Relaxed structures: ZrGeSb

Films of ZrGeSb with (101) faces were cut to different thicknesses. Each has the bulk's composition, and bare surfaces. Indices refer to the conventional cell of the ordered crystal (P4/nmm). The in-plane lattice was held at the bulk's, and all atoms relaxed.

The (101) surface of ZrGeSb (P4/nmm), 3.5 Å film, relaxed in PBEsol (GPAW):
6
Lattice="9.3898 0 0 0 3.7815 0 0 0 15.4953" pbc="T T F"
Sb 3.361 1.891 6.551
Ge 8.636 1.891 7.07
Zr 1.243 0 7.368
Zr 5.862 1.891 8.127
Ge 7.859 0 8.425
Sb 3.744 0 8.945

The (101) surface of ZrGeSb (P4/nmm), 6.9 Å film, relaxed in PBEsol (GPAW):
12
Lattice="9.3898 0 0 0 3.7815 0 0 0 18.9567" pbc="T T F"
Sb 3.273 1.891 6.563
Ge 8.6 1.891 6.918
Zr 1.229 0 7.743
Zr 5.966 1.891 7.769
Ge 7.926 0 8.556
Sb 4.081 0 8.949
Sb 1.501 1.891 10.008
Ge 7.046 1.891 10.401
Zr 9.006 0 11.187
Zr 4.353 1.891 11.214
Ge 6.372 0 12.038
Sb 2.309 0 12.394

The (101) surface of ZrGeSb (P4/nmm), 10.4 Å film, relaxed in PBEsol (GPAW):
18
Lattice="9.3898 0 0 0 3.7815 0 0 0 22.418" pbc="T T F"
Sb 3.285 1.891 6.561
Ge 8.603 1.891 6.918
Zr 1.248 0 7.751
Zr 6.002 1.891 7.782
Ge 7.943 0 8.579
Sb 4.078 0 8.897
Sb 1.508 1.891 9.944
Ge 7.119 1.891 10.376
Zr 9.081 0 11.241
Zr 4.368 1.891 11.177
Ge 6.33 0 12.042
Sb 2.551 0 12.474
Sb 9.371 1.891 13.521
Ge 5.506 1.891 13.839
Zr 7.447 0 14.636
Zr 2.811 1.891 14.667
Ge 4.846 0 15.5
Sb 0.774 0 15.857

The (101) surface of ZrGeSb (P4/nmm), 13.8 Å film, relaxed in PBEsol (GPAW):
24
Lattice="9.3898 0 0 0 3.7815 0 0 0 25.8793" pbc="T T F"
Sb 3.289 1.891 6.557
Ge 8.597 1.891 6.928
Zr 1.248 0 7.733
Zr 5.993 1.891 7.774
Ge 7.938 0 8.589
Sb 4.08 0 8.901
Sb 1.526 1.891 9.933
Ge 7.118 1.891 10.37
Zr 9.09 0 11.231
Zr 4.394 1.891 11.193
Ge 6.356 0 12.071
Sb 2.529 0 12.437
Sb 0.007 1.891 13.443
Ge 5.569 1.891 13.808
Zr 2.836 1.891 14.649
Zr 7.531 0 14.687
Ge 4.807 0 15.51
Sb 1.01 0 15.946
Sb 7.846 1.891 16.978
Ge 3.988 1.891 17.29
Zr 5.932 0 18.105
Zr 1.287 1.891 18.147
Ge 3.329 0 18.952
Sb 8.637 0 19.322
